Mg4Zn3HgF8 (R-3m)

Mg4Zn3HgF8 was built from MgHgCl2 (C2/m) by replacing Cl by F, then replacing 75% of the Hg by Zn in an ordered pattern.

How was it computed?
We optimised the atoms and lattice with plane-wave r2SCAN in our DFT code, keeping the symmetry. For comparison we relaxed it with PBEsol (our DFT code) and the machine-learned potential PET-MAD-S 1.6.

Computing times, on virtual CPUs of a shared AMD EPYC server
Method | k-points | One run
r2SCAN (our DFT code) | 6×6×6 | 71 s on 1 CPU
PBEsol (our DFT code) | 6×6×6 | 48 s on 1 CPU
r2SCAN+SOC (our DFT code) | 6×6×6 | 89 s on 2 CPUs
HSE06 (VASP) | 6×6×6 | not given
PET-MAD-S 1.6 | n/a | under 1 s on 1 CPU
One run is the wall time to compute the 16-atom cell from scratch, at fixed geometry with those k-points, plus any analysis of its bands, orbitals and charges, which differs between methods. HSE06 (VASP) takes its exact exchange from every second k-point along each axis.

A machine-learned potential finds that this structure, once disturbed, distorts and gains at least 30 meV per atom. The density of states is a broadened average over interpolated bands, and can be 20% or more from the value at the Fermi level itself.

What does the calculation predict?
Formation energy (eV/atom): r2SCAN gives −2.593, PBEsol gives −2.374, PET-MAD-S 1.6 gives −2.629
Volume per atom (Å³): r2SCAN gives 16.25, PBEsol gives 16.70, PET-MAD-S 1.6 gives 16.39
Density of states within 0.4 eV of E_F (states/eV per atom): r2SCAN gives 0.12, PBEsol gives 0.13

It has no band gap in r2SCAN, and the states at the Fermi level are mainly Zn s and Zn p. It has none in HSE06 either. The hybrid HSE06 in our DFT code has no result, as it relaxes the crystal to another structure.

What is known of its stability?
At 0 K, PBEsol finds almost no stiffness against one strain.

Where are the atoms?
The crystal is trigonal (R-3m). Its primitive cell in fractional coordinates:
a, b, c = 5.965, 5.965, 9.11 Å; α, β, γ = 109.11°, 109.11°, 60°
Mg 0 0 0
Mg 0 0.5 0
Mg 0.5 0 0
Mg 0.5 0.5 0
F 0.7047 0.7047 0.1141
F 0.7047 0.2048 0.1141
F 0.2048 0.7047 0.1141
F 0.2047 0.2047 0.1142
F 0.2953 0.2953 0.8859
F 0.2953 0.7952 0.8859
F 0.7952 0.2953 0.8859
F 0.7953 0.7953 0.8858
Zn 0 0.5 0.5
Zn 0.5 0.5 0.5
Zn 0.5 0 0.5
Hg 0 0 0.5